Crystal record: W2SeSTe2 (P1)

This crystal was derived from MoSeTe (Pm; itself made from MoSe2 by substitution) by replacing Mo by W, then replacing 50% of the Se by S in an ordered pattern.

How was it computed?
Structure relaxed by r2SCAN+D3(BJ) in our DFT code. Relaxed separately: the hybrid HSE06+D3(BJ) (our DFT code) and rVV10 (our DFT code).

Computing times, on virtual CPUs of a shared AMD EPYC server
Method | k-points | One run
r2SCAN+D3(BJ) (our DFT code) | 4×4×4 | 2.7 min on 1 CPU
rVV10 (our DFT code) | 4×4×4 | 1.8 min on 1 CPU
SCAN (VASP) | 4×4×4 | not given
DD-RSH-CAM (our DFT code) | 3×3×3 | 88 s on 2 CPUs
HSE06+D3(BJ) (our DFT code) | 3×3×3 | 92 s on 2 CPUs
One run is the wall time to compute the 12-atom cell from scratch, at fixed geometry with those k-points, plus any analysis of its bands, orbitals and charges, which differs between methods. One run of DD-RSH-CAM (our DFT code) leaves out the run for its permittivity. Semilocal runs correct the energies, forces and stresses of HSE06+D3(BJ) (our DFT code) for a coarse k-mesh, and a single run's time leaves them out.

Spin-orbit coupling is left out of the properties listed below, though the crystal holds Te and W. The formation energy's elemental references include the S8 molecule. HSE06+D3(BJ) (our DFT code): In tests on layered crystals, this functional made a layer's own lattice about 1% too small, and put the layers about 3% too close. The HSE06+D3(BJ) k-mesh is coarse, which can put its gap about 0.05 eV off.

What does the calculation predict?
Property | Method and value
Band gap (eV) | r2SCAN+D3(BJ) gives 1.09, HSE06+D3(BJ) gives 1.23, rVV10 gives 0.87
Formation energy (eV/atom) | r2SCAN+D3(BJ) gives −0.419, HSE06+D3(BJ) gives −0.444, rVV10 gives −0.301
Volume per atom (Å³) | r2SCAN+D3(BJ) gives 22.99, HSE06+D3(BJ) gives 20.98, rVV10 gives 23.88
Bulk modulus (GPa) | HSE06+D3(BJ) gives 63, rVV10 gives 43

In r2SCAN+D3(BJ) the gap is indirect; the valence edge is mainly W d.

What is known of its stability?
At 0 K, r2SCAN+D3(BJ) finds no imaginary vibration at the zone centre.

Where are the atoms?
The crystal is triclinic (P1). Its primitive cell in POSCAR format:
W2SeSTe2
1.0
-5.8087 3.3765 -0.1932
5.8079 3.3748 0.1904
1.7167 -3.373 -6.9778
S Se W Te
2 2 4 4
Direct
0.4608 0.7427 0.2053
0.2039 0.0904 0.7945
0.977 0.2518 0.2277
0.69 0.5831 0.7721
0.6624 0.3307 0.9996
0.1708 0.8352 0.9996
0.1711 0.3358 0.9994
0.6612 0.8311 0.9998
0.6666 0.0659 0.7315
0.1617 0.5644 0.7261
0.5042 0.2679 0.2729
0.0009 0.7664 0.2675